Relaxed structures: C4H20Cl6Ir2O6

Biaxial strain was applied to C4H20Cl6Ir2O6 in the (001) plane. Positive strain is tensile. Indices refer to the conventional cell of the ordered crystal (P-1). The atoms and the rest of the lattice relaxed, so that the only stress is the imposed one.

C4H20Cl6Ir2O6 (P-1), relaxed in r2SCAN+D3(BJ):
{"group": "P-1", "cell": {"a": 7.1, "b": 7.384, "c": 8.55, "alpha": 74.55, "beta": 74.89, "gamma": 89.42}, "sites": [["C", "2i", 0.0549, 0.6383, 0.1615], ["C", "2i", 0.3498, 0.9656, 0.7918], ["Cl", "2i", 0.1838, 0.0507, 0.2504], ["Cl", "2i", 0.272, 0.3384, 0.4682], ["Cl", "2i", 0.4636, 0.3647, 0.8935], ["H", "2i", 0.0083, 0.6336, 0.7351], ["H", "2i", 0.0875, 0.672, 0.2683], ["H", "2i", 0.0983, 0.3438, 0.8352], ["H", "2i", 0.1475, 0.7244, 0.0442], ["H", "2i", 0.19, 0.8287, 0.4843], ["H", "2i", 0.1995, 0.9897, 0.7871], ["H", "2i", 0.253, 0.6201, 0.5137], ["H", "2i", 0.3409, 0.7494, 0.6947], ["H", "2i", 0.3713, 0.982, 0.9086], ["H", "2i", 0.4507, 0.0616, 0.6845], ["Ir", "2i", 0.3572, 0.3405, 0.1866], ["O", "2i", 0.091, 0.4443, 0.1657], ["O", "2i", 0.2117, 0.7189, 0.57], ["O", "2i", 0.3817, 0.7721, 0.7913]]}

C4H20Cl6Ir2O6 (P-1), relaxed in r2SCAN+D3(BJ)-ATM:
{"group": "P-1", "cell": {"a": 7.123, "b": 7.405, "c": 8.568, "alpha": 74.49, "beta": 74.9, "gamma": 89.51}, "sites": [["C", "2i", 0.0565, 0.6381, 0.161], ["C", "2i", 0.351, 0.9647, 0.7916], ["Cl", "2i", 0.1837, 0.0516, 0.2514], ["Cl", "2i", 0.2723, 0.339, 0.468], ["Cl", "2i", 0.463, 0.3649, 0.8942], ["H", "2i", 0.0072, 0.6332, 0.7351], ["H", "2i", 0.0878, 0.6718, 0.268], ["H", "2i", 0.0959, 0.3439, 0.8369], ["H", "2i", 0.1498, 0.7238, 0.0442], ["H", "2i", 0.1897, 0.828, 0.4853], ["H", "2i", 0.2013, 0.9888, 0.7866], ["H", "2i", 0.2525, 0.6203, 0.5145], ["H", "2i", 0.3414, 0.7491, 0.695], ["H", "2i", 0.3722, 0.9807, 0.9083], ["H", "2i", 0.4519, 0.0608, 0.6846], ["Ir", "2i", 0.3573, 0.3408, 0.1869], ["O", "2i", 0.0921, 0.4445, 0.1659], ["O", "2i", 0.211, 0.7184, 0.5708], ["O", "2i", 0.3826, 0.7718, 0.7909]]}

C4H20Cl6Ir2O6 (P-1), -1.6% biaxial strain in the (001) plane, relaxed in r2SCAN+D3(BJ):
{"group": "P-1", "cell": {"a": 6.985, "b": 7.265, "c": 8.68, "alpha": 74.87, "beta": 74.75, "gamma": 89.42}, "sites": [["C", "2i", 0.0489, 0.6383, 0.1642], ["C", "2i", 0.3414, 0.9683, 0.7984], ["Cl", "2i", 0.1836, 0.044, 0.2517], ["Cl", "2i", 0.2738, 0.3383, 0.463], ["Cl", "2i", 0.4631, 0.3603, 0.8974], ["H", "2i", 0.0129, 0.637, 0.7332], ["H", "2i", 0.0857, 0.6734, 0.2678], ["H", "2i", 0.1078, 0.3447, 0.8288], ["H", "2i", 0.1398, 0.7257, 0.0476], ["H", "2i", 0.1881, 0.9921, 0.7952], ["H", "2i", 0.1903, 0.8325, 0.4847], ["H", "2i", 0.2562, 0.6217, 0.5133], ["H", "2i", 0.3386, 0.7532, 0.6955], ["H", "2i", 0.3637, 0.9824, 0.914], ["H", "2i", 0.443, 0.0676, 0.6938], ["Ir", "2i", 0.3579, 0.339, 0.1856], ["O", "2i", 0.086, 0.4416, 0.1673], ["O", "2i", 0.2138, 0.7222, 0.5689], ["O", "2i", 0.3755, 0.7731, 0.7936]]}

C4H20Cl6Ir2O6 (P-1), -1.6% biaxial strain in the (001) plane, relaxed in rVV10:
{"group": "P-1", "cell": {"a": 7.001, "b": 7.297, "c": 8.715, "alpha": 75.64, "beta": 74.6, "gamma": 89.2}, "sites": [["C", "2i", 0.0421, 0.6349, 0.1591], ["C", "2i", 0.3294, 0.9708, 0.8048], ["Cl", "2i", 0.1873, 0.0363, 0.2507], ["Cl", "2i", 0.2748, 0.3337, 0.4681], ["Cl", "2i", 0.4655, 0.3593, 0.8943], ["H", "2i", 0.0171, 0.6389, 0.7244], ["H", "2i", 0.0826, 0.6818, 0.2568], ["H", "2i", 0.1165, 0.3512, 0.8312], ["H", "2i", 0.1299, 0.7131, 0.0381], ["H", "2i", 0.1761, 0.9937, 0.7985], ["H", "2i", 0.1965, 0.832, 0.476], ["H", "2i", 0.2615, 0.6185, 0.5096], ["H", "2i", 0.3355, 0.7582, 0.6927], ["H", "2i", 0.3462, 0.9814, 0.9235], ["H", "2i", 0.4329, 0.0716, 0.7038], ["Ir", "2i", 0.3592, 0.3352, 0.187], ["O", "2i", 0.0806, 0.4348, 0.172], ["O", "2i", 0.217, 0.7228, 0.5631], ["O", "2i", 0.3682, 0.7756, 0.7944]]}

C4H20Cl6Ir2O6 (P-1), -1.6% biaxial strain in the (001) plane, relaxed in r2SCAN+D3(BJ)-ATM:
{"group": "P-1", "cell": {"a": 7.008, "b": 7.284, "c": 8.709, "alpha": 74.8, "beta": 74.67, "gamma": 89.44}, "sites": [["C", "2i", 0.0498, 0.6379, 0.1639], ["C", "2i", 0.3418, 0.9671, 0.7979], ["Cl", "2i", 0.1843, 0.0447, 0.2528], ["Cl", "2i", 0.2745, 0.3393, 0.4624], ["Cl", "2i", 0.463, 0.3603, 0.8983], ["H", "2i", 0.0119, 0.6369, 0.7333], ["H", "2i", 0.0856, 0.6732, 0.2673], ["H", "2i", 0.1063, 0.3454, 0.8298], ["H", "2i", 0.1411, 0.725, 0.0476], ["H", "2i", 0.1891, 0.9906, 0.7944], ["H", "2i", 0.1907, 0.8322, 0.4858], ["H", "2i", 0.2563, 0.6221, 0.514], ["H", "2i", 0.3392, 0.7523, 0.6959], ["H", "2i", 0.3636, 0.9814, 0.9132], ["H", "2i", 0.4434, 0.0664, 0.6935], ["Ir", "2i", 0.3582, 0.3394, 0.1858], ["O", "2i", 0.0871, 0.4415, 0.1676], ["O", "2i", 0.2138, 0.7219, 0.5697], ["O", "2i", 0.3761, 0.7724, 0.7935]]}

C4H20Cl6Ir2O6 (P-1), -0.8% biaxial strain in the (001) plane, relaxed in r2SCAN+D3(BJ):
{"group": "P-1", "cell": {"a": 7.042, "b": 7.324, "c": 8.604, "alpha": 74.72, "beta": 74.92, "gamma": 89.43}, "sites": [["C", "2i", 0.0525, 0.639, 0.1629], ["C", "2i", 0.3463, 0.9675, 0.7961], ["Cl", "2i", 0.1829, 0.0477, 0.2507], ["Cl", "2i", 0.2732, 0.338, 0.4659], ["Cl", "2i", 0.4628, 0.363, 0.895], ["H", "2i", 0.0105, 0.6347, 0.7343], ["H", "2i", 0.0873, 0.673, 0.2684], ["H", "2i", 0.1023, 0.3431, 0.8322], ["H", "2i", 0.1444, 0.7256, 0.046], ["H", "2i", 0.1895, 0.8304, 0.4846], ["H", "2i", 0.1946, 0.9919, 0.7921], ["H", "2i", 0.2548, 0.621, 0.5138], ["H", "2i", 0.3396, 0.7523, 0.6952], ["H", "2i", 0.3684, 0.9819, 0.9126], ["H", "2i", 0.4476, 0.0654, 0.6904], ["Ir", "2i", 0.3574, 0.3397, 0.1861], ["O", "2i", 0.0886, 0.4436, 0.1664], ["O", "2i", 0.2123, 0.7205, 0.5697], ["O", "2i", 0.379, 0.7733, 0.7926]]}

C4H20Cl6Ir2O6 (P-1), -0.8% biaxial strain in the (001) plane, relaxed in rVV10:
{"group": "P-1", "cell": {"a": 7.058, "b": 7.356, "c": 8.65, "alpha": 75.56, "beta": 74.66, "gamma": 89.2}, "sites": [["C", "2i", 0.0448, 0.6342, 0.158], ["C", "2i", 0.3324, 0.9687, 0.8017], ["Cl", "2i", 0.1884, 0.0393, 0.2496], ["Cl", "2i", 0.2744, 0.3337, 0.4706], ["Cl", "2i", 0.4658, 0.3612, 0.8922], ["H", "2i", 0.0147, 0.6378, 0.7244], ["H", "2i", 0.0832, 0.6808, 0.2571], ["H", "2i", 0.1121, 0.3517, 0.834], ["H", "2i", 0.1334, 0.7116, 0.0365], ["H", "2i", 0.1804, 0.9914, 0.7948], ["H", "2i", 0.1972, 0.8304, 0.475], ["H", "2i", 0.2597, 0.6177, 0.5091], ["H", "2i", 0.3362, 0.7553, 0.6924], ["H", "2i", 0.3489, 0.9811, 0.9208], ["H", "2i", 0.4351, 0.0678, 0.6991], ["Ir", "2i", 0.3591, 0.3358, 0.1875], ["O", "2i", 0.0829, 0.4354, 0.1717], ["O", "2i", 0.216, 0.7212, 0.5629], ["O", "2i", 0.3705, 0.7744, 0.7936]]}

C4H20Cl6Ir2O6 (P-1), -0.8% biaxial strain in the (001) plane, relaxed in r2SCAN+D3(BJ)-ATM:
{"group": "P-1", "cell": {"a": 7.066, "b": 7.343, "c": 8.638, "alpha": 74.64, "beta": 74.79, "gamma": 89.44}, "sites": [["C", "2i", 0.0533, 0.6383, 0.1628], ["C", "2i", 0.3464, 0.9662, 0.7952], ["Cl", "2i", 0.184, 0.0483, 0.252], ["Cl", "2i", 0.2738, 0.3391, 0.4651], ["Cl", "2i", 0.4628, 0.3627, 0.8962], ["H", "2i", 0.0094, 0.6349, 0.7343], ["H", "2i", 0.087, 0.6725, 0.2681], ["H", "2i", 0.1009, 0.3442, 0.8329], ["H", "2i", 0.1455, 0.7248, 0.0463], ["H", "2i", 0.1901, 0.8302, 0.4857], ["H", "2i", 0.1952, 0.9901, 0.7911], ["H", "2i", 0.2545, 0.6213, 0.5144], ["H", "2i", 0.3401, 0.751, 0.6957], ["H", "2i", 0.3679, 0.9811, 0.9112], ["H", "2i", 0.4476, 0.0639, 0.6896], ["Ir", "2i", 0.3578, 0.3401, 0.1863], ["O", "2i", 0.0897, 0.4433, 0.1668], ["O", "2i", 0.2124, 0.7202, 0.5704], ["O", "2i", 0.3793, 0.7723, 0.7925]]}

C4H20Cl6Ir2O6 (P-1), +0.8% biaxial strain in the (001) plane, relaxed in r2SCAN+D3(BJ):
{"group": "P-1", "cell": {"a": 7.156, "b": 7.442, "c": 8.484, "alpha": 74.32, "beta": 75.03, "gamma": 89.43}, "sites": [["C", "2i", 0.0587, 0.6395, 0.1598], ["C", "2i", 0.3554, 0.9649, 0.788], ["Cl", "2i", 0.1827, 0.0545, 0.2502], ["Cl", "2i", 0.2707, 0.3388, 0.471], ["Cl", "2i", 0.4632, 0.3669, 0.8917], ["H", "2i", 0.0062, 0.6309, 0.7368], ["H", "2i", 0.0877, 0.6713, 0.2694], ["H", "2i", 0.0921, 0.341, 0.8405], ["H", "2i", 0.1536, 0.7251, 0.0433], ["H", "2i", 0.1886, 0.8265, 0.4848], ["H", "2i", 0.2064, 0.9896, 0.7828], ["H", "2i", 0.251, 0.6192, 0.5145], ["H", "2i", 0.342, 0.748, 0.6943], ["H", "2i", 0.3774, 0.9822, 0.905], ["H", "2i", 0.4558, 0.0593, 0.679], ["Ir", "2i", 0.3564, 0.3415, 0.1873], ["O", "2i", 0.0935, 0.4468, 0.1644], ["O", "2i", 0.21, 0.717, 0.5712], ["O", "2i", 0.3854, 0.7722, 0.7897]]}

C4H20Cl6Ir2O6 (P-1), +0.8% biaxial strain in the (001) plane, relaxed in rVV10:
{"group": "P-1", "cell": {"a": 7.172, "b": 7.474, "c": 8.505, "alpha": 75.17, "beta": 74.91, "gamma": 89.2}, "sites": [["C", "2i", 0.051, 0.6348, 0.1553], ["C", "2i", 0.3421, 0.9666, 0.7962], ["Cl", "2i", 0.1873, 0.0462, 0.2482], ["Cl", "2i", 0.2721, 0.334, 0.4761], ["Cl", "2i", 0.4657, 0.3661, 0.8879], ["H", "2i", 0.0106, 0.6344, 0.7264], ["H", "2i", 0.0861, 0.6792, 0.2578], ["H", "2i", 0.1025, 0.3499, 0.84], ["H", "2i", 0.1409, 0.7114, 0.033], ["H", "2i", 0.1933, 0.9902, 0.7875], ["H", "2i", 0.196, 0.8269, 0.4741], ["H", "2i", 0.2562, 0.6165, 0.5097], ["H", "2i", 0.339, 0.753, 0.6911], ["H", "2i", 0.3577, 0.9798, 0.9174], ["H", "2i", 0.4443, 0.0631, 0.6916], ["Ir", "2i", 0.3578, 0.3373, 0.1885], ["O", "2i", 0.0875, 0.4386, 0.1699], ["O", "2i", 0.2134, 0.7184, 0.5639], ["O", "2i", 0.3776, 0.7743, 0.7911]]}

C4H20Cl6Ir2O6 (P-1), +0.8% biaxial strain in the (001) plane, relaxed in r2SCAN+D3(BJ)-ATM:
{"group": "P-1", "cell": {"a": 7.18, "b": 7.461, "c": 8.519, "alpha": 74.22, "beta": 74.9, "gamma": 89.45}, "sites": [["C", "2i", 0.0595, 0.6387, 0.1598], ["C", "2i", 0.3555, 0.9636, 0.7867], ["Cl", "2i", 0.1838, 0.055, 0.2515], ["Cl", "2i", 0.2709, 0.3397, 0.4702], ["Cl", "2i", 0.4633, 0.3666, 0.893], ["H", "2i", 0.0051, 0.6312, 0.7368], ["H", "2i", 0.0878, 0.6707, 0.2689], ["H", "2i", 0.0909, 0.3424, 0.8407], ["H", "2i", 0.1543, 0.7242, 0.0435], ["H", "2i", 0.1888, 0.8262, 0.486], ["H", "2i", 0.207, 0.9878, 0.7817], ["H", "2i", 0.2504, 0.6194, 0.5151], ["H", "2i", 0.3425, 0.7466, 0.6947], ["H", "2i", 0.3774, 0.9816, 0.9031], ["H", "2i", 0.4557, 0.0577, 0.6776], ["Ir", "2i", 0.3568, 0.3418, 0.1875], ["O", "2i", 0.0946, 0.4464, 0.1647], ["O", "2i", 0.2097, 0.7166, 0.572], ["O", "2i", 0.3857, 0.7711, 0.7894]]}

C4H20Cl6Ir2O6 (P-1), +1.6% biaxial strain in the (001) plane, relaxed in r2SCAN+D3(BJ):
{"group": "P-1", "cell": {"a": 7.213, "b": 7.501, "c": 8.432, "alpha": 74.05, "beta": 75.06, "gamma": 89.43}, "sites": [["C", "2i", 0.0617, 0.6396, 0.1584], ["C", "2i", 0.3597, 0.9634, 0.7829], ["Cl", "2i", 0.1829, 0.0578, 0.2505], ["Cl", "2i", 0.2692, 0.3394, 0.4735], ["Cl", "2i", 0.4636, 0.3685, 0.8905], ["H", "2i", 0.0039, 0.6292, 0.7383], ["H", "2i", 0.0872, 0.3403, 0.8443], ["H", "2i", 0.0881, 0.6701, 0.2699], ["H", "2i", 0.1578, 0.725, 0.0421], ["H", "2i", 0.188, 0.8246, 0.4852], ["H", "2i", 0.212, 0.9881, 0.7774], ["H", "2i", 0.2487, 0.6183, 0.5152], ["H", "2i", 0.3431, 0.7455, 0.6939], ["H", "2i", 0.382, 0.9827, 0.8998], ["H", "2i", 0.4595, 0.0559, 0.672], ["Ir", "2i", 0.356, 0.3424, 0.188], ["O", "2i", 0.096, 0.4482, 0.1632], ["O", "2i", 0.2086, 0.7151, 0.5722], ["O", "2i", 0.3884, 0.7713, 0.7879]]}

C4H20Cl6Ir2O6 (P-1), +1.6% biaxial strain in the (001) plane, relaxed in rVV10:
{"group": "P-1", "cell": {"a": 7.229, "b": 7.534, "c": 8.442, "alpha": 75.04, "beta": 74.99, "gamma": 89.2}, "sites": [["C", "2i", 0.0539, 0.6339, 0.1551], ["C", "2i", 0.3449, 0.9647, 0.794], ["Cl", "2i", 0.1885, 0.0493, 0.2479], ["Cl", "2i", 0.2723, 0.3344, 0.4788], ["Cl", "2i", 0.4658, 0.368, 0.8861], ["H", "2i", 0.0078, 0.6337, 0.7271], ["H", "2i", 0.0861, 0.6768, 0.26], ["H", "2i", 0.0977, 0.3504, 0.8426], ["H", "2i", 0.1451, 0.7108, 0.0331], ["H", "2i", 0.1958, 0.8257, 0.4738], ["H", "2i", 0.1973, 0.9881, 0.7851], ["H", "2i", 0.2542, 0.6163, 0.51], ["H", "2i", 0.3391, 0.7511, 0.691], ["H", "2i", 0.3608, 0.9787, 0.9156], ["H", "2i", 0.4463, 0.0599, 0.688], ["Ir", "2i", 0.3581, 0.338, 0.1891], ["O", "2i", 0.0902, 0.4393, 0.1694], ["O", "2i", 0.2114, 0.7172, 0.5645], ["O", "2i", 0.3796, 0.7734, 0.7904]]}

C4H20Cl6Ir2O6 (P-1), +1.6% biaxial strain in the (001) plane, relaxed in r2SCAN+D3(BJ)-ATM:
{"group": "P-1", "cell": {"a": 7.237, "b": 7.521, "c": 8.469, "alpha": 73.95, "beta": 74.91, "gamma": 89.45}, "sites": [["C", "2i", 0.0625, 0.6388, 0.1583], ["C", "2i", 0.3599, 0.9621, 0.7816], ["Cl", "2i", 0.1839, 0.0582, 0.252], ["Cl", "2i", 0.2693, 0.3404, 0.4728], ["Cl", "2i", 0.4637, 0.3681, 0.8918], ["H", "2i", 0.0029, 0.6296, 0.7381], ["H", "2i", 0.0861, 0.3417, 0.8443], ["H", "2i", 0.0886, 0.6697, 0.2691], ["H", "2i", 0.1583, 0.7241, 0.042], ["H", "2i", 0.1884, 0.8243, 0.4864], ["H", "2i", 0.2127, 0.9863, 0.7763], ["H", "2i", 0.2482, 0.6185, 0.5158], ["H", "2i", 0.3437, 0.7441, 0.6942], ["H", "2i", 0.3821, 0.982, 0.8978], ["H", "2i", 0.4596, 0.0544, 0.6707], ["Ir", "2i", 0.3564, 0.3428, 0.1883], ["O", "2i", 0.0971, 0.4479, 0.1636], ["O", "2i", 0.2085, 0.7148, 0.5729], ["O", "2i", 0.3887, 0.7703, 0.7875]]}

C4H20Cl6Ir2O6 (P-1), +1.6% biaxial strain in the (001) plane, other dimensions held, relaxed in r2SCAN+D3(BJ):
{"group": "P-1", "cell": {"a": 7.213, "b": 7.502, "c": 8.569, "alpha": 74.36, "beta": 74.67, "gamma": 89.42}, "sites": [["C", "2i", 0.061, 0.6369, 0.162], ["C", "2i", 0.3537, 0.9607, 0.7857], ["Cl", "2i", 0.1872, 0.0566, 0.2533], ["Cl", "2i", 0.2742, 0.3416, 0.4691], ["Cl", "2i", 0.463, 0.3663, 0.8947], ["H", "2i", 0.0024, 0.6316, 0.736], ["H", "2i", 0.0881, 0.6689, 0.2708], ["H", "2i", 0.0888, 0.345, 0.8385], ["H", "2i", 0.1557, 0.7223, 0.0465], ["H", "2i", 0.1899, 0.8258, 0.4876], ["H", "2i", 0.2054, 0.9838, 0.782], ["H", "2i", 0.2503, 0.6201, 0.5153], ["H", "2i", 0.3414, 0.7435, 0.6964], ["H", "2i", 0.3767, 0.9811, 0.9001], ["H", "2i", 0.4528, 0.0532, 0.6758], ["Ir", "2i", 0.3588, 0.3427, 0.1878], ["O", "2i", 0.097, 0.4459, 0.1663], ["O", "2i", 0.2089, 0.716, 0.5727], ["O", "2i", 0.384, 0.7687, 0.7902]]}

C4H20Cl6Ir2O6 (P-1), +1.6% biaxial strain in the (001) plane, other dimensions held, relaxed in rVV10:
{"group": "P-1", "cell": {"a": 7.229, "b": 7.534, "c": 8.593, "alpha": 74.93, "beta": 74.66, "gamma": 89.2}, "sites": [["C", "2i", 0.0534, 0.6329, 0.1575], ["C", "2i", 0.3419, 0.9634, 0.7951], ["Cl", "2i", 0.1903, 0.0482, 0.2512], ["Cl", "2i", 0.275, 0.3366, 0.4742], ["Cl", "2i", 0.4648, 0.3659, 0.8909], ["H", "2i", 0.0073, 0.6349, 0.7265], ["H", "2i", 0.085, 0.6759, 0.2605], ["H", "2i", 0.0985, 0.3524, 0.8398], ["H", "2i", 0.1447, 0.7107, 0.0371], ["H", "2i", 0.1936, 0.9858, 0.7881], ["H", "2i", 0.1972, 0.8266, 0.4771], ["H", "2i", 0.2562, 0.6179, 0.5114], ["H", "2i", 0.3386, 0.7505, 0.6931], ["H", "2i", 0.3588, 0.9778, 0.9141], ["H", "2i", 0.4425, 0.0593, 0.6898], ["Ir", "2i", 0.3595, 0.3384, 0.1891], ["O", "2i", 0.0908, 0.4386, 0.1712], ["O", "2i", 0.2127, 0.7178, 0.566], ["O", "2i", 0.3772, 0.7721, 0.7915]]}

C4H20Cl6Ir2O6 (P-1), +1.6% biaxial strain in the (001) plane, other dimensions held, relaxed in r2SCAN+D3(BJ)-ATM:
{"group": "P-1", "cell": {"a": 7.237, "b": 7.521, "c": 8.595, "alpha": 74.28, "beta": 74.62, "gamma": 89.44}, "sites": [["C", "2i", 0.0621, 0.6361, 0.1623], ["C", "2i", 0.3537, 0.9593, 0.7853], ["Cl", "2i", 0.1884, 0.0573, 0.2546], ["Cl", "2i", 0.2753, 0.3425, 0.4685], ["Cl", "2i", 0.4628, 0.3661, 0.8958], ["H", "2i", 0.0009, 0.6319, 0.7358], ["H", "2i", 0.0871, 0.346, 0.8387], ["H", "2i", 0.0885, 0.668, 0.2711], ["H", "2i", 0.1569, 0.7216, 0.0472], ["H", "2i", 0.1903, 0.8256, 0.4885], ["H", "2i", 0.2058, 0.982, 0.7815], ["H", "2i", 0.2498, 0.6203, 0.5161], ["H", "2i", 0.3414, 0.7424, 0.6969], ["H", "2i", 0.3763, 0.9798, 0.8994], ["H", "2i", 0.4526, 0.0517, 0.6756], ["Ir", "2i", 0.3594, 0.3432, 0.1881], ["O", "2i", 0.0984, 0.4456, 0.1668], ["O", "2i", 0.2083, 0.7156, 0.5735], ["O", "2i", 0.384, 0.7677, 0.7902]]}
